Relaxed structures: La2BiO2

Films of La2BiO2 with (101) faces were cut to different thicknesses. Each has the bulk's composition, and bare surfaces. Indices refer to the conventional cell of the ordered crystal (I4/mmm). The in-plane lattice was held at the bulk's, and all atoms relaxed.

La2BiO2 (I4/mmm), relaxed in PBE (SIESTA):
{"group": "I4/mmm", "cell": {"a": 4.106, "c": 14.33}, "sites": [["Bi", "2a", 0, 0, 0], ["La", "4e", 0, 0, 0.3352], ["O", "4d", 0, 0.5, 0.25]]}

The (101) surface of La2BiO2 (I4/mmm), 3.9 Å film, relaxed in PBEsol (VASP):
5
Lattice="4.0308 0 0 -2.0154 7.3069 0 0 0 15.6039" pbc="T T F"
O 0 2.46 6.805
La 2.015 1.41 6.909
Bi 2.015 6.195 7.802
La 0 3.673 8.695
O 2.015 2.623 8.798

The (101) surface of La2BiO2 (I4/mmm), 3.9 Å film, relaxed in PBE (SIESTA):
5
Lattice="4.1064 0 0 -2.0532 7.4534 0 0 0 15.6039" pbc="T T F"
O 0 2.499 6.778
La 2.053 1.424 6.931
Bi 2.053 6.319 7.802
La 0 3.762 8.673
O 2.053 2.687 8.826

The (101) surface of La2BiO2 (I4/mmm), 7.7 Å film, relaxed in PBEsol (VASP):
10
Lattice="4.0308 0 0 -2.0154 7.3069 0 0 0 19.4783" pbc="T T F"
La 2.015 1.125 6.738
O 0 2.161 6.706
Bi 2.015 6.021 8.158
O 2.015 2.095 8.737
La 0 3.313 8.813
La 2.015 0.659 10.665
O 0 1.877 10.742
Bi 2.015 5.258 11.32
La 0 2.847 12.74
O 2.015 1.811 12.772

The (101) surface of La2BiO2 (I4/mmm), 7.7 Å film, relaxed in PBE (SIESTA):
10
Lattice="4.1064 0 0 -2.0532 7.4534 0 0 0 19.4783" pbc="T T F"
La 2.053 1.162 6.71
O 0 2.215 6.654
Bi 2.053 6.127 8.068
O 2.053 2.15 8.731
La 0 3.386 8.799
La 2.053 0.665 10.68
O 0 1.901 10.747
Bi 2.053 5.378 11.41
O 2.053 1.836 12.824
La 0 2.889 12.768

The (101) surface of La2BiO2 (I4/mmm), 11.6 Å film, relaxed in PBEsol (VASP):
15
Lattice="4.0308 0 0 -2.0154 7.3069 0 0 0 23.3527" pbc="T T F"
O 0 1.737 6.607
La 2.015 0.691 6.709
Bi 2.015 5.748 8.377
O 2.015 1.827 8.607
La 0 2.994 8.695
La 2.015 0.383 10.536
O 0 1.664 10.63
Bi 2.015 5.084 11.676
O 2.015 1.197 12.723
La 0 2.478 12.816
O 0 1.034 14.745
La 0 7.173 14.657
Bi 2.015 4.419 14.975
La 0 2.169 16.644
O 2.015 1.124 16.746

The (101) surface of La2BiO2 (I4/mmm), 11.6 Å film, relaxed in PBE (SIESTA):
15
Lattice="4.1064 0 0 -2.0532 7.4534 0 0 0 23.3527" pbc="T T F"
O 0 1.8 6.524
La 2.053 0.743 6.64
Bi 2.053 5.861 8.273
O 2.053 1.878 8.573
La 0 3.063 8.665
La 2.053 0.393 10.52
O 0 1.69 10.617
Bi 2.053 5.185 11.676
O 2.053 1.228 12.736
La 0 2.524 12.833
La 0 7.308 14.688
O 0 1.039 14.78
Bi 2.053 4.51 15.079
La 0 2.175 16.712
O 2.053 1.117 16.828
